Relaxed structures: NiCu3Ru5

Biaxial strain was applied to NiCu3Ru5 in the (001) plane. Positive strain is tensile. Indices refer to the conventional cell of the ordered crystal (Imm2). On the tetragonal axes of the simpler crystal in which Cu and Ru aren't told apart, (001) is of the type {100}. The atoms and the rest of the lattice relaxed, so that the only stress is the imposed one.

NiCu3Ru5 (Imm2), -0.5% biaxial strain in the (001) plane, relaxed in r2SCAN (VASP):
{"group": "Imm2", "cell": {"a": 3.64, "b": 7.933, "c": 7.84}, "sites": [["Cu", "2a", 0, 0, 0.3297], ["Cu", "4d", 0, 0.3387, 0.3363], ["Ni", "2a", 0, 0, 0.0013], ["Ru", "2a", 0, 0, 0.6575], ["Ru", "4d", 0, 0.3312, 0.0024], ["Ru", "4d", 0, 0.3336, 0.6671]]}

NiCu3Ru5 (Imm2), -0.5% biaxial strain in the (001) plane, relaxed in PBEsol (VASP):
{"group": "Imm2", "cell": {"a": 3.623, "b": 7.888, "c": 7.797}, "sites": [["Cu", "2a", 0, 0, 0.3301], ["Cu", "4d", 0, 0.3382, 0.336], ["Ni", "2a", 0, 0, 0.0014], ["Ru", "2a", 0, 0, 0.6581], ["Ru", "4d", 0, 0.3314, 0.0021], ["Ru", "4d", 0, 0.3336, 0.6672]]}

NiCu3Ru5 (Imm2), +0.5% biaxial strain in the (001) plane, relaxed in r2SCAN (VASP):
{"group": "Imm2", "cell": {"a": 3.677, "b": 8.013, "c": 7.771}, "sites": [["Cu", "2a", 0, 0, 0.3279], ["Cu", "4d", 0, 0.3393, 0.3367], ["Ni", "2a", 0, 0, 0.0018], ["Ru", "2a", 0, 0, 0.6575], ["Ru", "4d", 0, 0.3319, 0.6681], ["Ru", "4d", 0, 0.332, 0.0017]]}

NiCu3Ru5 (Imm2), +0.5% biaxial strain in the (001) plane, relaxed in PBEsol (VASP):
{"group": "Imm2", "cell": {"a": 3.66, "b": 7.967, "c": 7.731}, "sites": [["Cu", "2a", 0, 0, 0.3286], ["Cu", "4d", 0, 0.3386, 0.3363], ["Ni", "2a", 0, 0, 0.0018], ["Ru", "2a", 0, 0, 0.6581], ["Ru", "4d", 0, 0.3321, 0.0016], ["Ru", "4d", 0, 0.3323, 0.6679]]}

NiCu3Ru5 (Imm2), +1% biaxial strain in the (001) plane, relaxed in r2SCAN (VASP):
{"group": "Imm2", "cell": {"a": 3.695, "b": 8.052, "c": 7.738}, "sites": [["Cu", "2a", 0, 0, 0.3269], ["Cu", "4d", 0, 0.3397, 0.3369], ["Ni", "2a", 0, 0, 0.0019], ["Ru", "2a", 0, 0, 0.6574], ["Ru", "4d", 0, 0.3309, 0.6687], ["Ru", "4d", 0, 0.3324, 0.0013]]}

NiCu3Ru5 (Imm2), +1% biaxial strain in the (001) plane, relaxed in PBEsol (VASP):
{"group": "Imm2", "cell": {"a": 3.678, "b": 8.007, "c": 7.701}, "sites": [["Cu", "2a", 0, 0, 0.3278], ["Cu", "4d", 0, 0.3388, 0.3364], ["Ni", "2a", 0, 0, 0.0019], ["Ru", "2a", 0, 0, 0.6581], ["Ru", "4d", 0, 0.3315, 0.6683], ["Ru", "4d", 0, 0.3326, 0.0013]]}

NiCu3Ru5 (Imm2), +1% biaxial strain in the (001) plane, other dimensions held, relaxed in r2SCAN (VASP):
{"group": "Imm2", "cell": {"a": 3.695, "b": 8.052, "c": 7.805}, "sites": [["Cu", "2a", 0, 0, 0.3275], ["Cu", "4d", 0, 0.3395, 0.3368], ["Ni", "2a", 0, 0, 0.0024], ["Ru", "2a", 0, 0, 0.6565], ["Ru", "4d", 0, 0.3312, 0.6682], ["Ru", "4d", 0, 0.3321, 0.0018]]}

NiCu3Ru5 (Imm2), +1% biaxial strain in the (001) plane, other dimensions held, relaxed in PBEsol (VASP):
{"group": "Imm2", "cell": {"a": 3.678, "b": 8.007, "c": 7.763}, "sites": [["Cu", "2a", 0, 0, 0.3283], ["Cu", "4d", 0, 0.3387, 0.3363], ["Ni", "2a", 0, 0, 0.0024], ["Ru", "2a", 0, 0, 0.6572], ["Ru", "4d", 0, 0.3317, 0.668], ["Ru", "4d", 0, 0.3323, 0.0017]]}
